Relaxed structures: Ta4WTiC6

Films of Ta4WTiC6 with (010) faces were cut to different thicknesses. Each has the bulk's composition, and bare surfaces. Indices refer to the conventional cell of the ordered crystal (C2/m). The in-plane lattice was held at the bulk's, and all atoms relaxed.

The (010) surface of Ta4WTiC6 (C2/m), 4.7 Å film, relaxed in PBE (GPAW):
12
Lattice="5.4375 -0.0001 0 -1.8138 5.1245 0 0 0 16.1286" pbc="T T F"
C 0.913 1.291 6.49
C 2.711 3.833 6.49
Ta 2.719 0 6.649
Ta -0.907 2.562 6.649
Ti 0 0 8.064
C 3.62 1.285 8.064
W 1.812 2.562 8.064
C 0.004 3.84 8.064
Ta 2.719 0 9.479
Ta -0.907 2.562 9.479
C 0.913 1.291 9.639
C 2.711 3.833 9.639

The (010) surface of Ta4WTiC6 (C2/m), 9.4 Å film, relaxed in PBE (GPAW):
24
Lattice="5.4375 -0.0001 0 -1.8138 5.1245 0 0 0 20.8363" pbc="T T F"
C 0.908 1.281 6.483
C 2.716 3.843 6.483
Ta 2.719 0 6.665
Ta -0.907 2.562 6.664
W 1.812 2.562 7.894
Ti 0 0 7.993
C 3.628 1.283 8.047
C -0.004 3.841 8.047
Ta 2.719 0 9.608
C 0.913 1.284 9.619
Ta -0.907 2.562 9.616
C 2.711 3.84 9.619
Ta 0 0 11.22
C 3.618 1.278 11.217
Ta 1.812 2.562 11.228
C 0.006 3.847 11.217
C 0.903 1.279 12.789
Ti -0.907 2.562 12.844
C 2.721 3.846 12.789
W 2.719 0 12.943
Ta 0 0 14.172
Ta 1.812 2.562 14.171
C 3.623 1.281 14.353
C 0.001 3.843 14.353

The (010) surface of Ta4WTiC6 (C2/m), 14.1 Å film, relaxed in PBE (GPAW):
36
Lattice="5.4375 -0.0001 0 -1.8138 5.1245 0 0 0 25.5441" pbc="T T F"
C 0.908 1.284 6.475
C 2.716 3.841 6.475
Ta 2.719 0 6.661
Ta -0.907 2.562 6.666
W 1.812 2.562 7.89
Ti 0 0 7.985
C 3.625 1.282 8.041
C -0.002 3.842 8.041
Ta 2.719 0 9.606
C 0.917 1.283 9.616
Ta -0.907 2.562 9.631
C 2.707 3.841 9.616
Ta 0 0 11.23
C 3.621 1.281 11.212
Ta 1.812 2.562 11.238
C 0.003 3.843 11.212
W 2.719 0 12.772
C 0.876 1.295 12.772
Ti -0.907 2.562 12.772
C 2.748 3.83 12.772
Ta 0 0 14.314
C 3.621 1.281 14.332
Ta 1.812 2.562 14.306
C 0.003 3.843 14.332
Ta 2.719 0 15.938
C 0.917 1.283 15.928
Ta -0.907 2.562 15.913
C 2.707 3.841 15.928
C 3.625 1.282 17.503
C -0.002 3.842 17.503
Ti 0 0 17.559
W 1.812 2.562 17.654
Ta 2.719 0 18.883
Ta -0.907 2.562 18.878
C 0.908 1.284 19.069
C 2.716 3.841 19.069
